Relaxed structures: Zr2Ti3Si4

In Zr2Ti3Si4, every Zr atom was replaced by V, Nb or Ta. Each began in the structure of Zr2Ti3Si4, and the atoms and the lattice relaxed within its symmetry.

Zr2Ti3Si4 (P21/c), relaxed in PBEsol (VASP):
{"group": "P2_1/c", "cell": {"a": 6.779, "b": 6.769, "c": 6.598, "beta": 109.14}, "sites": [["Si", "4e", 0.0072, 0.6261, 0.131], ["Si", "4e", 0.4211, 0.0362, 0.141], ["Ti", "2a", 0, 0, 0], ["Ti", "4e", 0.2484, 0.1769, 0.754], ["Zr", "4e", 0.3087, 0.6715, 0.9354]]}

V2Ti3Si4 (P21/c), relaxed in PBEsol (VASP):
{"group": "P2_1/c", "cell": {"a": 6.535, "b": 6.554, "c": 6.287, "beta": 109.48}, "sites": [["Si", "4e", 0.0284, 0.6319, 0.1343], ["Si", "4e", 0.427, 0.0269, 0.1573], ["Ti", "2a", 0, 0, 0], ["Ti", "4e", 0.2495, 0.1827, 0.7594], ["V", "4e", 0.3144, 0.6739, 0.9467]]}

Nb2Ti3Si4 (P21/c), relaxed in PBEsol (VASP):
{"group": "P2_1/c", "cell": {"a": 6.634, "b": 6.616, "c": 6.444, "beta": 109.28}, "sites": [["Nb", "4e", 0.3113, 0.6717, 0.9426], ["Si", "4e", 0.0127, 0.6276, 0.1322], ["Si", "4e", 0.4256, 0.0344, 0.149], ["Ti", "2a", 0, 0, 0], ["Ti", "4e", 0.2498, 0.1777, 0.7556]]}

Ta2Ti3Si4 (P21/c), relaxed in PBEsol (VASP):
{"group": "P2_1/c", "cell": {"a": 6.617, "b": 6.596, "c": 6.434, "beta": 109.37}, "sites": [["Si", "4e", 0.0129, 0.6279, 0.1328], ["Si", "4e", 0.4249, 0.0344, 0.1483], ["Ta", "4e", 0.3135, 0.6706, 0.9441], ["Ti", "2a", 0, 0, 0], ["Ti", "4e", 0.2502, 0.1777, 0.7555]]}

Ta2Ti3Si4 (P21/c), held on the lattice of Zr2Ti3Si4, relaxed in r2SCAN (VASP):
{"group": "P2_1/c", "cell": {"a": 6.831, "b": 6.819, "c": 6.638, "beta": 109.01}, "sites": [["Si", "4e", 0.013, 0.6271, 0.1321], ["Si", "4e", 0.425, 0.0328, 0.1494], ["Ta", "4e", 0.3127, 0.6728, 0.9461], ["Ti", "2a", 0, 0, 0], ["Ti", "4e", 0.2503, 0.1772, 0.7554]]}

Ta2Ti3Si4 (P21/c), held on the lattice of Zr2Ti3Si4, relaxed in PBEsol (VASP):
{"group": "P2_1/c", "cell": {"a": 6.779, "b": 6.769, "c": 6.598, "beta": 109.14}, "sites": [["Si", "4e", 0.0135, 0.6281, 0.133], ["Si", "4e", 0.4242, 0.0331, 0.1494], ["Ta", "4e", 0.3133, 0.6719, 0.9461], ["Ti", "2a", 0, 0, 0], ["Ti", "4e", 0.2501, 0.1771, 0.7554]]}
